Trigonal Nb4Se5Te3 from first principles

This crystal was modelled from W4Se5Te3 (P3m1; itself made from WSe2 by substitution) by replacing W by Nb.

Method
GPAW relaxed the cell in PBE+D3(BJ), with GPAW's PBE PAW data sets, plane waves to 500 eV, Gaussian smearing of 0.1 eV, D3(BJ) dispersion.

Computing times, on virtual CPUs of a shared server
Method | k-points | One run
PBE+D3(BJ) (GPAW) | 11×11×1 | 2.9 min on 2 CPUs
One run is the wall time to compute the 12-atom cell from scratch, at fixed geometry with those k-points, plus any analysis of its bands, orbitals and charges, which differs between methods.

The density of states is a broadened average over interpolated bands, and can be 20% or more from the value at the Fermi level itself. The orbitals' densities at the program's own Fermi level add up to more than the PBE+D3(BJ) density of states. Two such values in three are over 10% too low, and some by half.

Structure
Trigonal, P3m1 (No. 156), with a = 3.496 Å, c = 25.780 Å
Se 1c (2/3, 1/3, 0.1925), 1b (1/3, 2/3, 0.3026), 1b (1/3, 2/3, 0.9377), 1c (2/3, 1/3, 0.6977), 1b (1/3, 2/3, 0.8096)
Te 1b (1/3, 2/3, 0.4394), 1c (2/3, 1/3, 0.0554), 1c (2/3, 1/3, 0.5607)
Nb 1c (2/3, 1/3, 0.3649), 1b (1/3, 2/3, 0.1304), 1c (2/3, 1/3, 0.8736), 1b (1/3, 2/3, 0.6355)

Properties
Property | PBE+D3(BJ)
Formation energy (eV/atom) | −0.687
Volume per atom (Å³) | 22.74
Density of states within 0.4 eV of E_F (states/eV per atom) | 0.78

It has no band gap in PBE+D3(BJ), and the states at the Fermi level are mainly Nb d.